Relaxed structures: SrNiCuZn

In SrNiCuZn, every Cu atom was replaced by Mn, Ag or Au. Each began in the structure of SrNiCuZn, and the atoms and the lattice relaxed within its symmetry.

SrNiCuZn (R3m), relaxed in LDA (VASP):
{"group": "R3m", "cell": {"a": 4.117, "c": 15.243}, "sites": [["Cu", "3a", 0, 0, 0.1896], ["Ni", "3a", 0, 0, 0.8123], ["Sr", "3a", 0, 0, 0.0005], ["Zn", "3a", 0, 0, 0.495]]}

SrNiCuZn (R3m), relaxed in r2SCAN+rVV10 (our DFT code):
{"group": "R3m", "cell": {"a": 4.168, "c": 15.599}, "sites": [["Cu", "3a", 0, 0, 0.1886], ["Ni", "3a", 0, 0, 0.8133], ["Sr", "3a", 0, 0, 0.0005], ["Zn", "3a", 0, 0, 0.495]]}

SrNiCuZn (R3m), relaxed in SCAN+rVV10 (VASP):
{"group": "R3m", "cell": {"a": 4.156, "c": 15.57}, "sites": [["Cu", "3a", 0, 0, 0.8119], ["Ni", "3a", 0, 0, 0.1858], ["Sr", "3a", 0, 0, 0.9995], ["Zn", "3a", 0, 0, 0.5054]]}

SrNiCuZn (R3m), relaxed in HSE06 (our DFT code):
{"group": "R3m", "cell": {"a": 4.24, "c": 15.763}, "sites": [["Cu", "3a", 0, 0, 0.8101], ["Ni", "3a", 0, 0, 0.1872], ["Sr", "3a", 0, 0, 0.9993], ["Zn", "3a", 0, 0, 0.506]]}

SrNiCuZn (R3m), relaxed in BLYP (SIESTA):
{"group": "R3m", "cell": {"a": 4.286, "c": 15.887}, "sites": [["Cu", "3a", 0, 0, 0.1908], ["Ni", "3a", 0, 0, 0.8112], ["Sr", "3a", 0, 0, 0.0002], ["Zn", "3a", 0, 0, 0.4951]]}

SrNiMnZn (R3m), spin-polarized, relaxed in PBEsol (our DFT code):
{"group": "R3m", "cell": {"a": 4.212, "c": 15.868}, "sites": [["Mn", "3a", 0, 0, 0.1867], ["Ni", "3a", 0, 0, 0.8179], ["Sr", "3a", 0, 0, 0.0018], ["Zn", "3a", 0, 0, 0.491]]}

SrNiMnZn (R3m), spin-polarized, relaxed in LDA (VASP):
{"group": "R3m", "cell": {"a": 4.145, "c": 15.586}, "sites": [["Mn", "3a", 0, 0, 0.1854], ["Ni", "3a", 0, 0, 0.8185], ["Sr", "3a", 0, 0, 0.0012], ["Zn", "3a", 0, 0, 0.4923]]}

SrNiMnZn (R3m), spin-polarized, relaxed in r2SCAN+rVV10 (our DFT code):
{"group": "R3m", "cell": {"a": 4.253, "c": 16.259}, "sites": [["Mn", "3a", 0, 0, 0.1924], ["Ni", "3a", 0, 0, 0.8162], ["Sr", "3a", 0, 0, 0.0043], ["Zn", "3a", 0, 0, 0.4845]]}

SrNiMnZn (R3m), spin-polarized, relaxed in SCAN+rVV10 (VASP):
{"group": "R3m", "cell": {"a": 4.241, "c": 16.213}, "sites": [["Mn", "3a", 0, 0, 0.1919], ["Ni", "3a", 0, 0, 0.8162], ["Sr", "3a", 0, 0, 0.0042], ["Zn", "3a", 0, 0, 0.4851]]}

SrNiMnZn (R3m), spin-polarized, relaxed in HSE06 (our DFT code):
{"group": "R3m", "cell": {"a": 4.347, "c": 16.661}, "sites": [["Mn", "3a", 0, 0, 0.1943], ["Ni", "3a", 0, 0, 0.8166], ["Sr", "3a", 0, 0, 0.0049], ["Zn", "3a", 0, 0, 0.4816]]}

SrNiAgZn (R3m), relaxed in r2SCAN (our DFT code):
{"group": "R3m", "cell": {"a": 4.32, "c": 16.044}, "sites": [["Ag", "3a", 0, 0, 0.8013], ["Ni", "3a", 0, 0, 0.1895], ["Sr", "3a", 0, 0, 0.9965], ["Zn", "3a", 0, 0, 0.5153]]}

SrNiAgZn (R3m), relaxed in PBEsol (our DFT code):
{"group": "R3m", "cell": {"a": 4.295, "c": 15.776}, "sites": [["Ag", "3a", 0, 0, 0.1991], ["Ni", "3a", 0, 0, 0.8098], ["Sr", "3a", 0, 0, 0.0031], ["Zn", "3a", 0, 0, 0.4853]]}

SrNiAgZn (R3m), relaxed in LDA (VASP):
{"group": "R3m", "cell": {"a": 4.243, "c": 15.542}, "sites": [["Ag", "3a", 0, 0, 0.1997], ["Ni", "3a", 0, 0, 0.8095], ["Sr", "3a", 0, 0, 0.003], ["Zn", "3a", 0, 0, 0.4853]]}

SrNiAgZn (R3m), relaxed in r2SCAN+rVV10 (our DFT code):
{"group": "R3m", "cell": {"a": 4.299, "c": 15.91}, "sites": [["Ag", "3a", 0, 0, 0.8005], ["Ni", "3a", 0, 0, 0.1901], ["Sr", "3a", 0, 0, 0.9965], ["Zn", "3a", 0, 0, 0.5155]]}

SrNiAgZn (R3m), relaxed in SCAN+rVV10 (VASP):
{"group": "R3m", "cell": {"a": 4.286, "c": 15.899}, "sites": [["Ag", "3a", 0, 0, 0.801], ["Ni", "3a", 0, 0, 0.1898], ["Sr", "3a", 0, 0, 0.9965], ["Zn", "3a", 0, 0, 0.5153]]}

SrNiAgZn (R3m), relaxed in HSE06 (our DFT code):
{"group": "R3m", "cell": {"a": 4.37, "c": 16.07}, "sites": [["Ag", "3a", 0, 0, 0.8007], ["Ni", "3a", 0, 0, 0.1903], ["Sr", "3a", 0, 0, 0.9969], ["Zn", "3a", 0, 0, 0.5147]]}

SrNiAuZn (R3m), relaxed in r2SCAN (our DFT code):
{"group": "R3m", "cell": {"a": 4.325, "c": 15.914}, "sites": [["Au", "3a", 0, 0, 0.1974], ["Ni", "3a", 0, 0, 0.8118], ["Sr", "3a", 0, 0, 0.0008], ["Zn", "3a", 0, 0, 0.4875]]}

SrNiAuZn (R3m), relaxed in PBEsol (our DFT code):
{"group": "R3m", "cell": {"a": 4.304, "c": 15.684}, "sites": [["Au", "3a", 0, 0, 0.8025], ["Ni", "3a", 0, 0, 0.1887], ["Sr", "3a", 0, 0, 0.9995], ["Zn", "3a", 0, 0, 0.5119]]}

SrNiAuZn (R3m), relaxed in LDA (VASP):
{"group": "R3m", "cell": {"a": 4.256, "c": 15.486}, "sites": [["Au", "3a", 0, 0, 0.8014], ["Ni", "3a", 0, 0, 0.1892], ["Sr", "3a", 0, 0, 0.9993], ["Zn", "3a", 0, 0, 0.5127]]}

SrNiAuZn (R3m), relaxed in r2SCAN+rVV10 (our DFT code):
{"group": "R3m", "cell": {"a": 4.304, "c": 15.791}, "sites": [["Au", "3a", 0, 0, 0.1982], ["Ni", "3a", 0, 0, 0.8111], ["Sr", "3a", 0, 0, 0.001], ["Zn", "3a", 0, 0, 0.4871]]}

SrNiAuZn (R3m), relaxed in SCAN+rVV10 (VASP):
{"group": "R3m", "cell": {"a": 4.29, "c": 15.716}, "sites": [["Au", "3a", 0, 0, 0.1959], ["Ni", "3a", 0, 0, 0.8119], ["Sr", "3a", 0, 0, 0], ["Zn", "3a", 0, 0, 0.4896]]}

SrNiAuZn (R3m), relaxed in HSE06 (our DFT code):
{"group": "R3m", "cell": {"a": 4.367, "c": 15.91}, "sites": [["Au", "3a", 0, 0, 0.8027], ["Ni", "3a", 0, 0, 0.1889], ["Sr", "3a", 0, 0, 0.9999], ["Zn", "3a", 0, 0, 0.5111]]}

SrNiAuZn (R3m), relaxed in BLYP (SIESTA):
{"group": "R3m", "cell": {"a": 4.436, "c": 16.073}, "sites": [["Au", "3a", 0, 0, 0.7976], ["Ni", "3a", 0, 0, 0.191], ["Sr", "3a", 0, 0, 0.9985], ["Zn", "3a", 0, 0, 0.5155]]}

SrNiAuZn (R3m), held on the lattice of SrNiCuZn, relaxed in r2SCAN (our DFT code):
{"group": "R3m", "cell": {"a": 4.185, "c": 15.718}, "sites": [["Au", "3a", 0, 0, 0.7967], ["Ni", "3a", 0, 0, 0.1914], ["Sr", "3a", 0, 0, 0.9971], ["Zn", "3a", 0, 0, 0.5174]]}

SrNiAuZn (R3m), held on the lattice of SrNiCuZn, relaxed in PBEsol (our DFT code):
{"group": "R3m", "cell": {"a": 4.165, "c": 15.483}, "sites": [["Au", "3a", 0, 0, 0.2039], ["Ni", "3a", 0, 0, 0.8079], ["Sr", "3a", 0, 0, 0.0029], ["Zn", "3a", 0, 0, 0.4827]]}

SrNiAuZn (R3m), held on the lattice of SrNiCuZn, relaxed in LDA (VASP):
{"group": "R3m", "cell": {"a": 4.117, "c": 15.245}, "sites": [["Au", "3a", 0, 0, 0.2052], ["Ni", "3a", 0, 0, 0.807], ["Sr", "3a", 0, 0, 0.0032], ["Zn", "3a", 0, 0, 0.482]]}

SrNiAuZn (R3m), held on the lattice of SrNiCuZn, relaxed in r2SCAN+rVV10 (our DFT code):
{"group": "R3m", "cell": {"a": 4.168, "c": 15.599}, "sites": [["Au", "3a", 0, 0, 0.204], ["Ni", "3a", 0, 0, 0.808], ["Sr", "3a", 0, 0, 0.003], ["Zn", "3a", 0, 0, 0.4824]]}

SrNiAuZn (R3m), held on the lattice of SrNiCuZn, relaxed in SCAN+rVV10 (VASP):
{"group": "R3m", "cell": {"a": 4.156, "c": 15.584}, "sites": [["Au", "3a", 0, 0, 0.7981], ["Ni", "3a", 0, 0, 0.1916], ["Sr", "3a", 0, 0, 0.9975], ["Zn", "3a", 0, 0, 0.5154]]}

SrNiAuZn (R3m), held on the lattice of SrNiCuZn, relaxed in HSE06 (our DFT code):
{"group": "R3m", "cell": {"a": 4.24, "c": 15.763}, "sites": [["Au", "3a", 0, 0, 0.7977], ["Ni", "3a", 0, 0, 0.1919], ["Sr", "3a", 0, 0, 0.9978], ["Zn", "3a", 0, 0, 0.5152]]}
